Relaxed structures: RhPd5

Films of RhPd5 were cut with (010) or (100) faces. Each has the bulk's composition, and bare surfaces. The in-plane lattice was held at the bulk's, and all atoms relaxed.

RhPd5 (Cmmm), relaxed in r2SCAN+D3(BJ)-ATM:
{"group": "Cmmm", "cell": {"a": 3.881, "b": 11.658, "c": 3.87}, "sites": [["Pd", "2c", 0, 0.5, 0.5], ["Pd", "4i", 0, 0.3343, 0], ["Pd", "4j", 0, 0.1644, 0.5], ["Rh", "2a", 0, 0, 0]]}

The (010) surface of RhPd5 (Cmmm), 11.6 Å film, relaxed in r2SCAN:
12
Lattice="3.8803 0 0 0 3.8918 0 0 0 22.6333" pbc="T T F"
Pd 0 0 6.504
Pd 1.94 1.946 6.507
Pd 1.94 0 8.407
Rh 0 1.946 8.405
Pd 0 0 10.331
Pd 1.94 1.946 10.318
Pd 1.94 0 12.315
Pd 0 1.946 12.302
Rh 0 0 14.228
Pd 1.94 1.946 14.226
Pd 1.94 0 16.126
Pd 0 1.946 16.129

The (010) surface of RhPd5 (Cmmm), 11.6 Å film, relaxed in PBEsol:
12
Lattice="3.8526 0 0 0 3.8629 0 0 0 22.6333" pbc="T T F"
Pd 0 0 6.546
Pd 1.926 1.931 6.552
Pd 1.926 0 8.43
Rh 0 1.931 8.425
Pd 0 0 10.341
Pd 1.926 1.931 10.329
Pd 1.926 0 12.305
Pd 0 1.931 12.292
Rh 0 0 14.208
Pd 1.926 1.931 14.203
Pd 1.926 0 16.082
Pd 0 1.931 16.087

The (010) surface of RhPd5 (Cmmm), 11.6 Å film, relaxed in r2SCAN+D3(BJ)-ATM:
12
Lattice="3.8701 0 0 0 3.8814 0 0 0 22.6333" pbc="T T F"
Pd 0 0 6.512
Pd 1.935 1.941 6.515
Pd 1.935 0 8.416
Rh 0 1.941 8.413
Pd 0 0 10.335
Pd 1.935 1.941 10.322
Pd 1.935 0 12.311
Pd 0 1.941 12.298
Rh 0 0 14.22
Pd 1.935 1.941 14.218
Pd 1.935 0 16.118
Pd 0 1.941 16.121

The (100) surface of RhPd5 (Cmmm), 7.7 Å film, relaxed in r2SCAN:
24
Lattice="11.6919 0 0 0 3.8803 0 0 0 18.7949" pbc="T T F"
Pd 1.965 0 6.498
Pd 9.726 0 6.498
Pd 0 1.94 6.477
Pd 3.984 1.94 6.488
Pd 7.708 1.94 6.488
Rh 5.846 0 6.653
Rh 0 0 8.387
Pd 1.956 1.94 8.387
Pd 9.736 1.94 8.387
Pd 3.912 0 8.456
Pd 7.78 0 8.456
Pd 5.846 1.94 8.51
Pd 1.934 0 10.339
Pd 9.758 0 10.339
Pd 0 1.94 10.285
Rh 5.846 0 10.408
Pd 3.89 1.94 10.408
Pd 7.802 1.94 10.408
Rh 0 0 12.141
Pd 3.88 0 12.297
Pd 7.811 0 12.297
Pd 1.862 1.94 12.307
Pd 5.846 1.94 12.318
Pd 9.829 1.94 12.307

The (100) surface of RhPd5 (Cmmm), 7.7 Å film, relaxed in PBEsol:
24
Lattice="11.5904 0 0 0 3.8526 0 0 0 18.7949" pbc="T T F"
Pd 1.951 0 6.526
Pd 9.64 0 6.526
Pd 0 1.926 6.507
Pd 3.94 1.926 6.518
Pd 7.65 1.926 6.518
Rh 5.795 0 6.658
Rh 0 0 8.394
Pd 1.936 1.926 8.4
Pd 9.655 1.926 8.4
Pd 3.877 0 8.46
Pd 7.713 0 8.46
Pd 5.795 1.926 8.504
Pd 1.918 0 10.335
Pd 9.672 0 10.335
Pd 0 1.926 10.291
Rh 5.795 0 10.401
Pd 3.859 1.926 10.395
Pd 7.731 1.926 10.395
Rh 0 0 12.137
Pd 3.845 0 12.269
Pd 7.746 0 12.269
Pd 1.855 1.926 12.276
Pd 5.795 1.926 12.288
Pd 9.736 1.926 12.276

The (100) surface of RhPd5 (Cmmm), 7.7 Å film, relaxed in r2SCAN+D3(BJ)-ATM:
24
Lattice="11.6584 0 0 0 3.8701 0 0 0 18.7949" pbc="T T F"
Pd 1.96 0 6.502
Pd 9.699 0 6.502
Pd 0 1.935 6.481
Pd 3.97 1.935 6.491
Pd 7.689 1.935 6.491
Rh 5.829 0 6.654
Rh 0 0 8.391
Pd 1.95 1.935 8.391
Pd 9.708 1.935 8.391
Pd 3.9 0 8.458
Pd 7.758 0 8.458
Pd 5.829 1.935 8.51
Pd 1.929 0 10.337
Pd 9.729 0 10.337
Pd 0 1.935 10.285
Rh 5.829 0 10.403
Pd 3.879 1.935 10.404
Pd 7.78 1.935 10.404
Rh 0 0 12.141
Pd 3.87 0 12.293
Pd 7.789 0 12.293
Pd 1.86 1.935 12.304
Pd 5.829 1.935 12.314
Pd 9.799 1.935 12.304
